Crystal record: CsRbAl2Cl6 (F-43m)

CsRbAl2Cl6 was modelled from CsTlCl3 (Fm-3m) by replacing 50% of the Cs by Rb in an ordered pattern, then replacing Tl by Al.

The geometry is from r2SCAN (VASP, 450 eV cutoff) under symmetry constraints. Single-point runs followed with the hybrid HSE06@PBE (GPAW). Values from PBEsol (ABINIT) and the machine-learned potential PET-OMat-S follow a separate relaxation.

Computing times, on virtual CPUs of a shared Intel Xeon server
Method | k-points | One run
r2SCAN (VASP) | 4×4×4 | not given
PBEsol (ABINIT) | 4×4×4 | 2.4 min on 6 CPUs
LAK (VASP) | 4×4×4 | not given
HSE06@PBE (GPAW) | 3×3×3 | not given
PET-OMat-S | n/a | under 1 s on 1 CPU
One run is the wall time to compute the 10-atom cell from scratch, at fixed geometry with those k-points, plus any analysis of its bands, orbitals and charges, which differs between methods.

The crystal is cubic (F-43m). Its primitive cell in extended XYZ format, in Å:
10
Lattice="3.6908 5.2196 -3.6908 3.6908 5.2196 3.6908 7.3816 0 0" pbc="T T T"
Cl 5.347 5.22 -2.035
Cl 7.382 2.342 0
Cl 9.416 5.22 2.035
Cl 5.347 5.22 2.035
Cl 9.416 5.22 -2.035
Cl 7.382 8.097 0
Rb 11.072 7.829 0
Cs 3.691 2.61 0
Al 7.382 5.22 0
Al 0 0 0

Al has 6 Cl at 2.34 to 2.88 Å.

At 0 K, PET-OMat-S finds no imaginary vibration in a supercell of 80 atoms.

Property | Method and value
Band gap (eV) | r2SCAN gives 2.37, HSE06@PBE gives 2.86, PBEsol gives 1.70
Formation energy (eV/atom) | r2SCAN gives −1.709, PBEsol gives −1.572, PET-OMat-S gives −1.666
Volume per atom (Å³) | r2SCAN gives 28.44, PBEsol gives 27.40, PET-OMat-S gives 29.30
Bulk modulus (GPa) | PET-OMat-S gives 21
Harmonic-mean electron mass (m_e) | r2SCAN gives 0.415
Harmonic-mean hole mass (m_e) | r2SCAN gives 0.99

In r2SCAN the gap is indirect; the valence edge is mainly Cl p and Al s; the conduction edge is mainly Al s and Al p.